Computed properties of TiNbO4 (I41md)

TiNbO4 was built from VNbO4 (I41md; itself made from VTaO4 by substitution) by replacing V by Ti.

Method
We optimised the atoms and lattice with plane-wave PBE in VASP, keeping the symmetry. For comparison we relaxed it with the machine-learned potential PET-OMat-S.

Computing times, on virtual CPUs of a shared server
Method | k-points | One run
PBE (VASP) | 7×7×7 | 3 min on 4 CPUs
PET-OMat-S | n/a | under 1 s on 1 CPU
One run is the wall time to compute the 12-atom cell from scratch, at fixed geometry with those k-points, plus any analysis of its bands, orbitals and charges, which differs between methods.

The density of states is a broadened average over interpolated bands, and can be 20% or more from the value at the Fermi level itself. The orbitals' densities at the program's own Fermi level add up to more than the PBE density of states. Two such values in three are over 10% too low, and some by half. PBE often misses the gap of magnetic compounds like this one. The spins were started parallel, and another order may lie lower.

Structure
The crystal is tetragonal (I41md). Its primitive cell in fractional coordinates:
a, b, c = 5.638, 5.638, 5.638 Å; α, β, γ = 106.58°, 106.58°, 115.43°
O 0.5007 0.6991 0.1984
O 0.9977 0.1959 0.1982
O 0.0523 0.7507 0.3016
O 0.5496 0.2477 0.3018
O 0.4491 0.7507 0.6984
O 0.9459 0.2477 0.6982
O 0.5007 0.3023 0.8016
O 0.9977 0.7996 0.8018
Ti 0.4985 0.9985 0.5
Ti 0.7485 0.7485 0
Nb 0.0046 0.5046 0.5
Nb 0.2546 0.2546 0

Stability
At 0 K, PET-OMat-S finds no imaginary vibration at the zone centre.

Properties
Property | PBE | PET-OMat-S
Formation energy (eV/atom) | −2.808 | n/a
Spin moment per atom (μB) | 0.11 | n/a
Volume per atom (Å³) | 11.40 | 11.55
Bulk modulus (GPa) | n/a | 198
Density of states within 0.4 eV of E_F (states/eV per atom) | 0.50 | n/a

It has no band gap in PBE, and the states at the Fermi level are mainly Ti d and Nb d.

Experiment
A sample of this composition has been made, with a cell that fits P42/mnm (quoted by Hiroi, 2015).